Hexagonal Pt6Ge2S from first principles

Pt6Ge2S was built from Pd6Ge2S (P-62m) by replacing Pd by Pt.

The geometry is from r2SCAN (our DFT code, 500 eV cutoff) under symmetry constraints. Values from PBEsol (our DFT code) and the machine-learned potential MACE-MPA-0 follow a separate relaxation.

Computing times, on virtual CPUs of a shared AMD EPYC server
Method | k-points | One run
r2SCAN (our DFT code) | 6×6×10 | 1.7 min on 1 CPU
r2SCAN (GPAW) | 6×6×10 | not given
PBEsol (our DFT code) | 6×6×10 | 62 s on 1 CPU
MS-PBEl (VASP) | 6×6×10 | not given
MS2 (VASP) | 6×6×10 | not given
HSE06 (our DFT code) | 6×6×10 | 4 min on 8 CPUs
MACE-MPA-0 | n/a | under 1 s on 1 CPU
One run is the wall time to compute the 9-atom cell from scratch, at fixed geometry with those k-points, plus any analysis of its bands, orbitals and charges, which differs between methods.

A machine-learned potential finds that this structure, once disturbed, distorts and gains at least 64 meV per atom. The formation energy's elemental references include the S8 molecule. The density of states is a broadened average over interpolated bands, and can be 20% or more from the value at the Fermi level itself.

The crystal is hexagonal (P-62m). Its primitive cell in POSCAR format:
Pt6Ge2S
1.0
6.9168 0 0
-3.4584 5.9902 0
0 0 3.4195
S Ge Pt
1 2 6
Direct
0 0 0.5
0.6667 0.3333 0
0.3333 0.6667 0
0 0.6861 0
0.6861 0 0
0.3139 0.3139 0
0 0.3469 0.5
0.3469 0 0.5
0.6531 0.6531 0.5

At 0 K, PBEsol finds it unstable, with imaginary vibration at the zone centre (down to 110i cm⁻¹).

Property | Method and value
Formation energy (eV/atom) | r2SCAN gives −0.136, PBEsol gives −0.171, MACE-MPA-0 gives −0.139
Volume per atom (Å³) | r2SCAN gives 15.74, PBEsol gives 15.17, MACE-MPA-0 gives 15.63
Bulk modulus (GPa) | PBEsol gives 167
Density of states at E_F (states/eV per atom) | r2SCAN gives 0.30, PBEsol gives 0.30
Shear modulus (GPa) | PBEsol gives 30
Debye temperature from elasticity (K) | PBEsol gives 185
Highest phonon at Γ (cm⁻¹) | PBEsol gives 255, MACE-MPA-0 gives 229

It has no band gap in r2SCAN. It has none in HSE06 either.